Relaxed structures: HfZr2Se6

In HfZr2Se6, one Hf atom in 4 was replaced by Ta or Bi. All runs used one cell of 36 atoms, in which the atoms and the lattice relaxed.

HfZr2Se6 (P-1), relaxed in PBE+D3(BJ) (VASP):
{"group": "P-1", "cell": {"a": 3.735, "b": 6.052, "c": 9.861, "alpha": 90.07, "beta": 100.9, "gamma": 90.03}, "sites": [["Hf", "1a", 0, 0, 0], ["Se", "2i", 0.1101, 0.7368, 0.2205], ["Se", "2i", 0.2223, 0.2646, 0.4446], ["Se", "2i", 0.4453, 0.738, 0.8908], ["Zr", "2i", 0.3336, 0.9999, 0.6669]]}

Ta substituting for Hf in HfZr2Se6 (P-1), 1 in 4, relaxed in PBE+D3(BJ) (VASP):
{"group": "P-1", "cell": {"a": 9.562, "b": 9.575, "c": 9.774, "alpha": 81.59, "beta": 81.55, "gamma": 78.53}, "sites": [["Hf", "1e", 0.5, 0.5, 0], ["Hf", "2i", 0.2492, 0.2497, 0.9994], ["Se", "2i", 0.0235, 0.7607, 0.894], ["Se", "2i", 0.0594, 0.3271, 0.4443], ["Se", "2i", 0.1056, 0.8409, 0.2142], ["Se", "2i", 0.1435, 0.4097, 0.7796], ["Se", "2i", 0.1892, 0.9216, 0.5555], ["Se", "2i", 0.2282, 0.4926, 0.1089], ["Se", "2i", 0.2651, 0.0033, 0.8939], ["Se", "2i", 0.3109, 0.5776, 0.4437], ["Se", "2i", 0.3546, 0.0887, 0.2198], ["Se", "2i", 0.3948, 0.6605, 0.7792], ["Se", "2i", 0.4378, 0.1712, 0.5566], ["Se", "2i", 0.4802, 0.744, 0.1088], ["Ta", "1a", 0, 0, 0], ["Zr", "2i", 0.0831, 0.0825, 0.3326], ["Zr", "2i", 0.1656, 0.1666, 0.666], ["Zr", "2i", 0.3329, 0.3326, 0.3327], ["Zr", "2i", 0.4158, 0.4168, 0.6662]]}

Bi substituting for Hf in HfZr2Se6 (P-1), 1 in 4, relaxed in PBE+D3(BJ) (VASP):
{"group": "P-1", "cell": {"a": 9.636, "b": 9.64, "c": 9.942, "alpha": 81.2, "beta": 81.68, "gamma": 76.94}, "sites": [["Bi", "1a", 0, 0, 0], ["Hf", "1e", 0.5, 0.5, 0], ["Hf", "2i", 0.2519, 0.2521, 0.9994], ["Se", "2i", 0.0164, 0.2887, 0.8807], ["Se", "2i", 0.0774, 0.811, 0.4414], ["Se", "2i", 0.0907, 0.355, 0.2204], ["Se", "2i", 0.1669, 0.8938, 0.7578], ["Se", "2i", 0.1756, 0.4421, 0.5512], ["Se", "2i", 0.2583, 0.9862, 0.1201], ["Se", "2i", 0.2595, 0.5231, 0.8887], ["Se", "2i", 0.3303, 0.0653, 0.4451], ["Se", "2i", 0.3406, 0.6059, 0.2192], ["Se", "2i", 0.4098, 0.1463, 0.7807], ["Se", "2i", 0.4227, 0.688, 0.5538], ["Se", "2i", 0.4948, 0.2325, 0.1109], ["Zr", "2i", 0.0844, 0.0838, 0.333], ["Zr", "2i", 0.1662, 0.1684, 0.665], ["Zr", "2i", 0.3337, 0.3341, 0.3332], ["Zr", "2i", 0.4171, 0.4171, 0.6677]]}
